Relaxed structures: CrNiP

One point defect at a time was put into CrNiP: P vacancy (9-fold site); P vacancy (3-fold site); Ni-on-Cr antisite. The perfect cell has 27 atoms. Its lattice was held, and the atoms relaxed.

CrNiP (P-62m), spin-polarized, relaxed in PBEsol:
{"group": "P-62m", "cell": {"a": 5.692, "c": 3.495}, "sites": [["Cr", "3f", 0, 0.41, 0], ["Ni", "3g", 0, 0.7458, 0.5], ["P", "1a", 0, 0, 0], ["P", "2d", "1/3", "2/3", 0.5]]}

A neutral P vacancy (9-fold site) in CrNiP (P-62m), 27-atom cell, spin-polarized, relaxed in PBEsol (doubtful):
{"group": "R3m", "cell": {"a": 9.858, "c": 10.485}, "sites": [["Cr", "9b", 0.1943, 0.3886, 0.3329], ["Cr", "9b", 0.1953, 0.3906, 0.0011], ["Cr", "9b", 0.2048, 0.4096, 0.6657], ["Ni", "9b", 0.0827, 0.1655, 0.1654], ["Ni", "9b", 0.0846, 0.1691, 0.8319], ["Ni", "9b", 0.085, 0.1699, 0.5029], ["P", "3a", 0, 0, 0.3335], ["P", "3a", 0, 0, 0.6695], ["P", "18c", 0.0021, 0.335, 0.833]]}

A neutral P vacancy (9-fold site) in CrNiP (P-62m), 27-atom cell, spin-polarized, relaxed in r2SCAN (doubtful):
{"group": "R3m", "cell": {"a": 10.312, "c": 10.508}, "sites": [["Cr", "9b", 0.1971, 0.3941, 0.0007], ["Cr", "9b", 0.198, 0.396, 0.3345], ["Cr", "9b", 0.209, 0.418, 0.6648], ["Ni", "9b", 0.0846, 0.1693, 0.1718], ["Ni", "9b", 0.0852, 0.1705, 0.5017], ["Ni", "9b", 0.0857, 0.1715, 0.8264], ["P", "3a", 0, 0, 0.3322], ["P", "3a", 0, 0, 0.6688], ["P", "18c", 0.0016, 0.334, 0.8332]]}

A neutral P vacancy (3-fold site) in CrNiP (P-62m), 27-atom cell, spin-polarized, relaxed in PBEsol:
{"group": "R3", "cell": {"a": 9.858, "c": 10.485}, "sites": [["Cr", "9b", 0.1919, 0.0557, 0.3317], ["Cr", "9b", 0.1956, 0.058, 0.9999], ["Cr", "9b", 0.197, 0.4688, 0.3353], ["Ni", "9b", 0.0786, 0.8408, 0.1639], ["Ni", "9b", 0.0824, 0.5816, 0.4996], ["Ni", "9b", 0.0849, 0.5812, 0.1698], ["P", "3a", 0, 0, 0.4987], ["P", "3a", 0, 0, 0.8356], ["P", "9b", 0.0022, 0.3297, 0.1662], ["P", "9b", 0.007, 0.6673, 0]]}

A neutral P vacancy (3-fold site) in CrNiP (P-62m), 27-atom cell, spin-polarized, relaxed in r2SCAN (doubtful):
{"group": "R3", "cell": {"a": 10.312, "c": 10.508}, "sites": [["Cr", "9b", 0.1923, 0.0591, 0.6595], ["Cr", "9b", 0.1955, 0.06, 0.338], ["Cr", "9b", 0.1977, 0.0628, 0.0021], ["Ni", "9b", 0.0696, 0.5767, 0.1644], ["Ni", "9b", 0.0836, 0.5816, 0.8346], ["Ni", "9b", 0.0848, 0.5774, 0.5008], ["P", "3a", 0, 0, 0.171], ["P", "3a", 0, 0, 0.831], ["P", "9b", 0.0007, 0.6658, 0.3332], ["P", "9b", 0.0008, 0.331, 0.5]]}

A neutral Ni-on-Cr antisite in CrNiP (P-62m), 27-atom cell, spin-polarized, relaxed in PBEsol:
27
Lattice="2.8458 -4.929 -3.495 -5.6916 0 -3.495 2.8458 4.929 -3.495" pbc="T T T"
Cr -1.164 -1.993 -6.983
P 0.037 0 -6.991
Cr 2.353 0 -6.99
P 5.635 0 -6.993
Cr -1.164 1.993 -6.983
Ni -2.116 -3.686 -5.262
P 0.007 -3.28 -5.26
P 0.007 3.28 -5.26
Ni -2.116 3.686 -5.262
P -2.844 -1.647 -5.232
P 2.849 -1.64 -5.236
Ni 0.733 -1.242 -5.242
Ni -1.451 0 -5.212
Ni 4.254 0 -5.23
Ni 0.733 1.242 -5.242
P -2.844 1.647 -5.232
P 2.849 1.64 -5.236
Cr 1.659 -2.908 -3.493
Cr -1.147 -2.045 -3.507
Ni -3.445 0 -3.5
P 0.025 0 -3.493
Cr 2.337 0 -3.486
Cr -1.147 2.045 -3.507
Cr 1.659 2.908 -3.493
Ni -1.457 0 -1.791
Ni 0.723 -1.252 -1.728
Ni 0.723 1.252 -1.728

A neutral Ni-on-Cr antisite in CrNiP (P-62m), 27-atom cell, spin-polarized, relaxed in r2SCAN (doubtful):
27
Lattice="2.9767 -5.1558 -3.5027 -5.9534 0 -3.5027 2.9767 5.1558 -3.5027" pbc="T T T"
Cr -1.193 -2.099 -6.997
P -0.012 0 -6.999
Cr 2.408 0 -7.011
Cr -1.193 2.099 -6.997
Ni -2.21 -3.85 -5.259
P 0.001 -3.444 -5.259
P 2.983 -1.721 -5.255
Ni 0.765 -1.314 -5.252
Ni 4.448 0 -5.252
Ni 0.765 1.314 -5.252
P 2.983 1.721 -5.255
P 0.001 3.444 -5.259
Ni -2.21 3.85 -5.259
P -2.978 -1.721 -5.247
Ni -1.545 0 -5.227
P -2.978 1.721 -5.247
Cr 1.777 -3.085 -3.504
Cr -1.212 -2.068 -3.505
P -5.912 0 -3.506
Ni -3.627 0 -3.517
P 0.012 0 -3.504
Cr 2.414 0 -3.495
Cr -1.212 2.068 -3.505
Cr 1.777 3.085 -3.504
Ni -1.53 0 -1.778
Ni 0.762 -1.313 -1.749
Ni 0.762 1.313 -1.749
